Crystal record: AgIn3Sb2Te2 (P-4m2)

The starting structure is a calculated one, made by putting other elements into a structure from the Materials Project or the Crystallography Open Database and relaxing it with the learned potential PET-OMat.

Method
Structure relaxed by PBEsol in the program VASP. Also run on that structure: the hybrid HSE06 (VASP). Relaxed separately: the machine-learned potential PET-MAD-S 1.6 and r2SCAN (VASP).

Computing times, on virtual CPUs of a shared Intel Xeon server
Method | k-points | One run
PBEsol (VASP) | 6×6×2 | 2.9 min on 1 CPU
r2SCAN (VASP) | 6×6×2 | 3.4 min on 2 CPUs
SCAN+rVV10 (VASP) | 6×6×2 | 3.5 min on 4 CPUs
B3LYP (VASP) | 3×3×1 | 3.8 min on 1 CPU
HSE06 (VASP) | 3×3×1 | 3.3 min on 1 CPU
PET-MAD-S 1.6 | n/a | under 1 s on 1 CPU
One run is the wall time to compute the 8-atom cell from scratch, at fixed geometry with those k-points, plus any analysis of its bands, orbitals and charges, which differs between methods.

Spin-orbit coupling is left out of the properties listed below, though the crystal holds Sb and Te.

Properties
Property | PBEsol | HSE06 | PET-MAD-S 1.6 | r2SCAN
Band gap (eV) | 0.00 | 0.50 | n/a | n/a
Formation energy (eV/atom) | −0.140 | n/a | −0.303 | −0.303
Volume per atom (Å³) | 33.87 | n/a | 34.53 | 34.66
Bulk modulus (GPa) | 43 | n/a | 42 | 44
Shear modulus (GPa) | 17 | n/a | 15 | 18
Debye temperature from elasticity (K) | 176 | n/a | 165 | 180
Highest TO phonon at Γ (cm⁻¹) | 178 | n/a | 179 | 181

It has no band gap in PBEsol. The hybrid B3LYP in the program VASP disagrees on the band gap, giving 0.76 eV.

Stability
At 0 K, PBEsol finds no imaginary vibration at the zone centre.

Structure
data_AgIn3Sb2Te2
_symmetry_space_group_name_H-M 'P-4m2'
_symmetry_Int_Tables_number 115
_cell_length_a 4.584
_cell_length_b 4.584
_cell_length_c 12.896
_cell_angle_alpha 90
_cell_angle_beta 90
_cell_angle_gamma 90
loop_
_atom_site_label
_atom_site_fract_x
_atom_site_fract_y
_atom_site_fract_z
Ag1 0 0 0
In1 0 0 0.5
In2 0.5 0.5 0.2467
Sb1 0 0.5 0.373
Te1 0.5 0 0.1168

Ag has 4 Te at 2.74 Å.